Relaxed structures: TiPtSi

Films of TiPtSi with (001) faces were cut to different thicknesses. Each has the bulk's composition, and bare surfaces. Indices refer to the conventional cell of the ordered crystal (Pnma). The in-plane lattice was held at the bulk's, and all atoms relaxed.

The (001) surface of TiPtSi (Pnma), 3.7 Å film, relaxed in PBE (VASP):
6
Lattice="6.3681 0 0 0 3.8171 0 0 0 15.5818" pbc="T T F"
Si 4.602 2.863 6.655
Ti 0.191 0.954 6.814
Pt 2.195 2.863 7.605
Pt 4.173 0.954 7.976
Ti 6.177 2.863 8.767
Si 1.766 0.954 8.927

The (001) surface of TiPtSi (Pnma), 7.4 Å film, relaxed in PBE (VASP):
12
Lattice="6.3681 0 0 0 3.8171 0 0 0 19.2796" pbc="T T F"
Ti 0.175 0.954 6.715
Si 4.599 2.863 6.728
Pt 2.159 2.863 7.322
Pt 4.192 0.954 8.254
Si 1.755 0.954 8.759
Ti 6.225 2.863 9.037
Ti 3.041 2.863 10.243
Si 4.939 0.954 10.521
Pt 1.008 0.954 11.026
Pt 5.343 2.863 11.957
Ti 3.359 0.954 12.565
Si 1.415 2.863 12.551

The (001) surface of TiPtSi (Pnma), 11.1 Å film, relaxed in PBE (VASP):
18
Lattice="6.3681 0 0 0 3.8171 0 0 0 22.9773" pbc="T T F"
Ti 0.136 0.954 6.689
Si 4.56 2.863 6.719
Pt 2.116 2.863 7.336
Pt 4.172 0.954 8.247
Si 1.711 0.954 8.732
Ti 6.141 2.863 9.078
Ti 3.047 2.863 10.241
Si 4.822 0.954 10.556
Pt 0.928 0.954 10.988
Pt 5.44 2.863 11.99
Si 1.546 2.863 12.421
Ti 3.321 0.954 12.736
Ti 0.227 0.954 13.9
Si 4.658 2.863 14.246
Pt 2.196 2.863 14.73
Pt 4.252 0.954 15.642
Si 1.808 0.954 16.259
Ti 6.232 2.863 16.289

The (001) surface of TiPtSi (Pnma), 14.8 Å film, relaxed in PBE (VASP):
24
Lattice="6.3681 0 0 0 3.8171 0 0 0 26.6751" pbc="T T F"
Ti 0.154 0.954 6.687
Si 4.591 2.863 6.724
Pt 2.14 2.863 7.334
Pt 4.181 0.954 8.255
Si 1.722 0.954 8.729
Ti 6.166 2.863 9.083
Ti 3.062 2.863 10.223
Si 4.841 0.954 10.556
Pt 0.96 0.954 10.993
Pt 5.448 2.863 11.973
Si 1.566 2.863 12.401
Ti 3.378 0.954 12.768
Ti 0.194 0.954 13.907
Si 4.75 2.863 14.274
Pt 2.264 2.863 14.702
Pt 4.144 0.954 15.682
Si 1.657 0.954 16.119
Ti 6.246 2.863 16.452
Ti 2.982 2.863 17.592
Si 4.906 0.954 17.946
Pt 0.997 0.954 18.42
Pt 5.324 2.863 19.341
Ti 3.338 0.954 19.988
Si 1.407 2.863 19.951
